Orthorhombic ScIn3GaN5 from first principles

The starting structure is that of InN (F-43m), with 1/5 of the In replaced by Ga and 1/5 of the In replaced by Sc in one ordered arrangement.

How was it computed?
Our DFT code relaxed the cell in r2SCAN, with our DFT code's soft PAW datasets, plane waves to 500 eV, Gaussian smearing of 0.02 eV. That geometry also served for the hybrid HSE06 (our DFT code). A copy was also relaxed with PBEsol (our DFT code).

Computing times, on virtual CPUs of a shared AMD EPYC server
Method | k-points | One run
r2SCAN (our DFT code) | 8×8×8 | 2 min on 1 CPU
r2SCAN (VASP) | 8×8×8 | not given
PBEsol (our DFT code) | 8×8×8 | 76 s on 1 CPU
r2SCAN+D3(BJ)-ATM (our DFT code) | 8×8×8 | 70 s on 1 CPU
HSE06 (our DFT code) | 5×5×5 | 76 s on 2 CPUs
HISS (our DFT code) | 5×5×5 | 72 s on 2 CPUs
One run is the wall time to compute the 10-atom cell from scratch, at fixed geometry with those k-points, plus any analysis of its bands, orbitals and charges, which differs between methods. Semilocal runs correct the energies, forces and stresses of HSE06 (our DFT code) and HISS (our DFT code) for a coarse k-mesh, and a single run's time leaves them out.

The HSE06 k-mesh is coarse, which can put its gap about 0.1 eV off.

What does the calculation predict?
Property | r2SCAN | HSE06 | PBEsol
Band gap (eV) | 0.68 | 1.33 | 0.36
Formation energy (eV/atom) | −0.511 | n/a | −0.409
Volume per atom (Å³) | 14.46 | n/a | 14.34
Bulk modulus (GPa) | n/a | n/a | 146
Harmonic-mean electron mass (m_e) | 0.130 | 0.162 | 0.099

In r2SCAN the gap is indirect; the valence edge is mainly N p; the conduction edge is mainly N s and In s. The hybrid HISS in our DFT code disagrees on the band gap, giving 1.98 eV.

What is known of its stability?
At 0 K, PBEsol finds no imaginary vibration at the zone centre.

Where are the atoms?
data_ScIn3GaN5
_symmetry_space_group_name_H-M 'Imm2'
_symmetry_Int_Tables_number 44
_cell_length_a 3.447
_cell_length_b 3.45
_cell_length_c 24.318
_cell_angle_alpha 90
_cell_angle_beta 90
_cell_angle_gamma 90
loop_
_atom_site_label
_atom_site_fract_x
_atom_site_fract_y
_atom_site_fract_z
N1 0 0.5 0.1557
N2 0.5 0 0.2395
N3 0 0.5 0.3455
N4 0.5 0 0.4515
N5 0.5 0 0.0582
Sc1 0 0 0.6067
Ga1 0 0 0.1976
In1 0 0 0.0045
In2 0 0 0.7924
In3 0 0 0.3984